Relaxed structures: InGaBAs3

One point defect at a time was put into InGaBAs3: In-on-Ga antisite; Ga-on-In antisite. The perfect cell has 24 atoms. Its lattice was held, and the atoms relaxed.

A neutral In-on-Ga antisite in InGaBAs3 (P3m1), 24-atom cell, relaxed in PBE (VASP):
{"group": "P3m1", "cell": {"a": 7.905, "c": 9.877}, "sites": [["As", "1a", 0, 0, 0.3645], ["As", "1b", "1/3", "2/3", 0.6204], ["As", "1c", "2/3", "1/3", 0.0142], ["As", "3d", 0.0008, 0.5004, 0.3527], ["As", "3d", 0.1739, 0.3479, 0.0045], ["As", "3d", 0.3367, 0.1684, 0.6276], ["B", "1b", "1/3", "2/3", 0.4129], ["B", "3d", 0.3338, 0.1669, 0.419], ["Ga", "3d", 0.0007, 0.5004, 0.1017], ["In", "1a", 0, 0, 0.1015], ["In", "1c", "2/3", "1/3", 0.7494], ["In", "3d", 0.1679, 0.3358, 0.7401]]}

A neutral Ga-on-In antisite in InGaBAs3 (P3m1), 24-atom cell, relaxed in PBE (VASP):
{"group": "P3m1", "cell": {"a": 7.905, "c": 9.877}, "sites": [["As", "1a", 0, 0, 0.9913], ["As", "1b", "1/3", "2/3", 0.3585], ["As", "1c", "2/3", "1/3", 0.6239], ["As", "3d", 0.0001, 0.5, 0.0127], ["As", "3d", 0.1611, 0.3222, 0.631], ["As", "3d", 0.3291, 0.1646, 0.3517], ["B", "1c", "2/3", "1/3", 0.4143], ["B", "3d", 0.1643, 0.3287, 0.4197], ["Ga", "1a", 0, 0, 0.7333], ["Ga", "1b", "1/3", "2/3", 0.1048], ["Ga", "3d", 0.3271, 0.1635, 0.0979], ["In", "3d", 0.5, 0, 0.7449]]}
